Relaxed structures: HfZrGe2O8

One point defect at a time was put into HfZrGe2O8: Ge vacancy (site 1 of 2); Ge vacancy (site 2 of 2); Hf-on-Ge antisite (site 2 of 2). The perfect cell has 24 atoms. Its lattice was held, and the atoms relaxed.

A neutral Ge vacancy (site 1 of 2) in HfZrGe2O8 (I-4), 24-atom cell, spin-polarized, relaxed in PBE (VASP):
23
Lattice="-2.4502 2.4502 -5.3221 2.4502 -2.4502 -5.3221 -4.9005 -4.9005 0" pbc="T T T"
Hf -2.45 -2.45 -10.601
O -3.528 -3.332 -8.859
O -1.372 -1.568 -8.859
Ge -4.883 -2.588 -7.987
Ge -0.018 -2.312 -7.987
O -5.772 -3.824 -7.082
O -0.752 -3.673 -7.083
O -4.148 -1.227 -7.083
O 0.872 -1.077 -7.082
O -3.268 -3.77 -6.22
O -1.632 -1.13 -6.22
Hf 0 0 -5.357
Ge -2.45 -2.45 -5.336
O -1.137 -3.264 -4.435
O -3.763 -1.636 -4.435
O -5.93 -3.412 -4.33
O 1.029 -1.488 -4.33
O -3.68 -4.162 -3.59
O -1.22 -0.739 -3.59
Zr -4.842 -2.492 -2.662
Zr -0.059 -2.409 -2.662
O -3.917 -3.495 -0.973
O -0.984 -1.405 -0.973

A neutral Ge vacancy (site 2 of 2) in HfZrGe2O8 (I-4), 24-atom cell, spin-polarized, relaxed in PBE (VASP):
23
Lattice="-2.4502 2.4502 -5.3221 2.4502 -2.4502 -5.3221 -4.9005 -4.9005 0" pbc="T T T"
O -3.477 -3.4 -9.001
O -1.316 -1.651 -8.882
Zr -2.45 -4.9 -7.96
Ge 0 -2.45 -7.972
O -0.8 -3.773 -7.076
O 0.8 -1.127 -7.076
O -5.872 -3.861 -6.985
O -3.929 -1.039 -6.985
O -3.341 -3.823 -6.214
O -1.674 -1.236 -6.208
Ge -2.461 -7.212 -5.317
Ge -2.439 -2.589 -5.317
Hf -4.843 -0.03 -5.32
Hf -0.058 0.03 -5.32
O -1.084 -3.348 -4.457
O 1.084 -1.552 -4.457
O -6.122 -3.216 -4.41
O -3.679 -1.684 -4.41
O -3.873 -3.951 -3.679
O -1.135 -0.799 -3.56
Zr 0 -2.45 -2.688
O -4.01 -3.528 -0.892
O -0.776 -1.214 -0.886

A neutral Hf-on-Ge antisite (site 2 of 2) in HfZrGe2O8 (I-4), 24-atom cell, relaxed in PBE (VASP):
24
Lattice="-2.4502 2.4502 -5.3221 2.4502 -2.4502 -5.3221 -4.9005 -4.9005 0" pbc="T T T"
O -3.454 -3.367 -8.964
O -1.323 -1.585 -8.845
Ge 0 -2.45 -7.962
Zr -2.45 0 -7.935
O -0.873 -3.761 -7.087
O 0.873 -1.139 -7.087
O -5.817 -3.908 -7.034
O -3.984 -0.992 -7.034
O -3.415 -3.674 -6.284
O -1.549 -1.224 -6.166
Ge -2.445 -7.307 -5.328
Ge -2.455 -2.494 -5.328
Hf -4.841 -0.006 -5.317
Hf -0.06 0.006 -5.317
O -6.106 -3.334 -4.455
O -3.695 -1.567 -4.455
O -1.253 -3.431 -4.386
O 1.253 -1.47 -4.386
O -3.897 -3.984 -3.642
O -1.127 -0.866 -3.523
Hf -2.45 -4.9 -2.675
Zr -4.9 -2.45 -2.716
O -3.935 -3.677 -0.962
O -0.901 -1.226 -0.844
